Relaxed structures: GaAlN2

A uniaxial stress strained GaAlN2 along [001]. Positive strain is tensile. The atoms and the rest of the lattice relaxed, so that the only stress is the imposed one.

GaAlN2 (P-4m2), -1% uniaxial strain along [001], relaxed in PBEsol (Quantum ESPRESSO):
{"group": "P-4m2", "cell": {"a": 3.153, "c": 4.38}, "sites": [["Al", "1c", 0.5, 0.5, 0.5], ["Ga", "1a", 0, 0, 0], ["N", "2g", 0, 0.5, 0.2606]]}

GaAlN2 (P-4m2), -2% uniaxial strain along [001], relaxed in PBEsol (Quantum ESPRESSO):
{"group": "P-4m2", "cell": {"a": 3.165, "c": 4.336}, "sites": [["Al", "1c", 0.5, 0.5, 0.5], ["Ga", "1a", 0, 0, 0], ["N", "2g", 0, 0.5, 0.2609]]}

GaAlN2 (P-4m2), -3% uniaxial strain along [001], relaxed in PBEsol (Quantum ESPRESSO):
{"group": "P-4m2", "cell": {"a": 3.177, "c": 4.292}, "sites": [["Al", "1c", 0.5, 0.5, 0.5], ["Ga", "1a", 0, 0, 0], ["N", "2g", 0, 0.5, 0.2611]]}

GaAlN2 (P-4m2), -3% uniaxial strain along [001], other dimensions held, relaxed in PBEsol (Quantum ESPRESSO):
{"group": "P-4m2", "cell": {"a": 3.142, "c": 4.292}, "sites": [["Al", "1c", 0.5, 0.5, 0.5], ["Ga", "1a", 0, 0, 0], ["N", "2g", 0, 0.5, 0.261]]}
